Relaxed structures: BeZnSeTe

Biaxial strain was applied to BeZnSeTe in the (0001) plane. Positive strain is tensile. Indices refer to the conventional cell of the ordered crystal (P3m1). The atoms and the rest of the lattice relaxed, so that the only stress is the imposed one.

BeZnSeTe (P3m1), -1.5% biaxial strain in the (0001) plane, relaxed in PBE (VASP):
{"group": "P3m1", "cell": {"a": 3.962, "c": 6.656}, "sites": [["Be", "1b", "1/3", "2/3", 0.483], ["Se", "1b", "1/3", "2/3", 0.1465], ["Te", "1c", "2/3", "1/3", 0.6111], ["Zn", "1c", "2/3", "1/3", 0.0095]]}

BeZnSeTe (P3m1), -0.75% biaxial strain in the (0001) plane, relaxed in PBE (VASP):
{"group": "P3m1", "cell": {"a": 3.992, "c": 6.635}, "sites": [["Be", "1b", "1/3", "2/3", 0.4834], ["Se", "1b", "1/3", "2/3", 0.1455], ["Te", "1c", "2/3", "1/3", 0.6105], ["Zn", "1c", "2/3", "1/3", 0.0106]]}

BeZnSeTe (P3m1), +0.75% biaxial strain in the (0001) plane, relaxed in PBE (VASP):
{"group": "P3m1", "cell": {"a": 4.053, "c": 6.594}, "sites": [["Be", "1b", "1/3", "2/3", 0.4842], ["Se", "1b", "1/3", "2/3", 0.1439], ["Te", "1c", "2/3", "1/3", 0.6093], ["Zn", "1c", "2/3", "1/3", 0.0126]]}

BeZnSeTe (P3m1), +1.5% biaxial strain in the (0001) plane, relaxed in PBE (VASP):
{"group": "P3m1", "cell": {"a": 4.083, "c": 6.575}, "sites": [["Be", "1b", "1/3", "2/3", 0.4846], ["Se", "1b", "1/3", "2/3", 0.1431], ["Te", "1c", "2/3", "1/3", 0.6088], ["Zn", "1c", "2/3", "1/3", 0.0135]]}

BeZnSeTe (P3m1), +1.5% biaxial strain in the (0001) plane, other dimensions held, relaxed in PBE (VASP):
{"group": "P3m1", "cell": {"a": 4.083, "c": 6.615}, "sites": [["Be", "1b", "1/3", "2/3", 0.4842], ["Se", "1b", "1/3", "2/3", 0.1436], ["Te", "1c", "2/3", "1/3", 0.6091], ["Zn", "1c", "2/3", "1/3", 0.0131]]}
